Crystal record: HfZrTiSe6 (P312)

The starting structure is that of HfSe2 (P-3m1), with 1/3 of the Hf replaced by Ti and 1/3 of the Hf replaced by Zr in one ordered arrangement.

How was it computed?
The geometry is from PBE+D3(BJ) (GPAW, 550 eV cutoff) under symmetry constraints.

Computing times, on virtual CPUs of a shared server
Method | k-points | One run
PBE+D3(BJ) (GPAW) | 6×6×5 | 2.5 min on 2 CPUs
One run is the wall time to compute the 9-atom cell from scratch, at fixed geometry with those k-points, plus any analysis of its bands, orbitals and charges, which differs between methods.

The density of states is a broadened average over interpolated bands, and can be 20% or more from the value at the Fermi level itself. The orbitals' densities at the program's own Fermi level add up to more than the PBE+D3(BJ) density of states. Two such values in three are over 10% too low, and some by half.

Where are the atoms?
The crystal is trigonal (P312). Its primitive cell in JSON:
{"lattice_angstrom": [[6.3214, 0.0, 0.0], [-3.1607, 5.4745, 0.0], [0.0, 0.0, 5.9693]], "species": ["Ti", "Se", "Se", "Se", "Se", "Se", "Se", "Zr", "Hf"], "fractional": [[0.3333, 0.6667, 0.0], [0.3314, 0.3432, 0.7355], [0.0117, 0.3432, 0.2645], [0.0117, 0.6686, 0.7355], [0.6568, 0.6686, 0.2645], [0.6568, 0.9883, 0.7355], [0.3314, 0.9883, 0.2645], [0.6667, 0.3333, 0.0], [0.0, 0.0, 0.0]]}

What does the calculation predict?
Method | Formation energy (eV/atom) | Volume per atom (Å³) | Density of states at E_F (states/eV per atom)
PBE+D3(BJ) | −1.254 | 22.95 | 0.15

It has no band gap in PBE+D3(BJ), and the states at the Fermi level are mainly Ti d and Se p.